GaAl5P3As3 (Cm)

The starting structure is that of AlAs (F-43m), with 1/6 of the Al replaced by Ga and 1/2 of the As replaced by P in one ordered arrangement.

VASP relaxed the cell in PBE, with PBE PAW potentials (Al, P, Ga_d, As), a 450 eV cutoff, Gaussian smearing of 0.02 eV. That geometry also served for the hybrid HSE06@PBE (GPAW). A copy was also relaxed with the machine-learned potential PET-OMat-S.

Computing times, on virtual CPUs of a shared server
Method | k-points | One run
PBE (VASP) | 7×4×3 | not given
HSE06@PBE (GPAW) | 4×3×2 | 2.3 min on 2 CPUs
PET-OMat-S | n/a | under 1 s on 1 CPU
One run is the wall time to compute the 12-atom cell from scratch, at fixed geometry with those k-points, plus any analysis of its bands, orbitals and charges, which differs between methods.

The HSE06@PBE k-mesh misses a band edge, which was reached by a step of 0.36 eV along the PBE bands. The formation energy's elemental references include orthorhombic P.

{"space_group": "Cm (No. 8)", "abc_angstrom": [20.635, 3.973, 6.881], "angles": [90, 109.47, 90], "sites": [["Al", "2a", 0.9981, 0, 0.9896], ["Al", "2a", 0.5019, 0, 0.5107], ["Al", "2a", 0.1677, 0, 0.4936], ["Al", "2a", 0.336, 0, 0.9973], ["Al", "2a", 0.8308, 0, 0.503], ["P", "2a", 0.5413, 0, 0.8781], ["P", "2a", 0.708, 0, 0.3761], ["P", "2a", 0.8748, 0, 0.872], ["Ga", "2a", 0.6653, 0, 0.0059], ["As", "2a", 0.0414, 0, 0.3713], ["As", "2a", 0.2088, 0, 0.8745], ["As", "2a", 0.3751, 0, 0.3779]]}

Band gap (eV): PBE gives 1.46, HSE06@PBE gives 2.13
Formation energy (eV/atom): PBE gives −0.523, PET-OMat-S gives −0.519
Volume per atom (Å³): PBE gives 22.16, PET-OMat-S gives 22.16
Bulk modulus (GPa): PET-OMat-S gives 73

In PBE the gap is indirect; the valence edge is mainly As p and P p.

At 0 K, PET-OMat-S finds no imaginary vibration in a supercell of 48 atoms.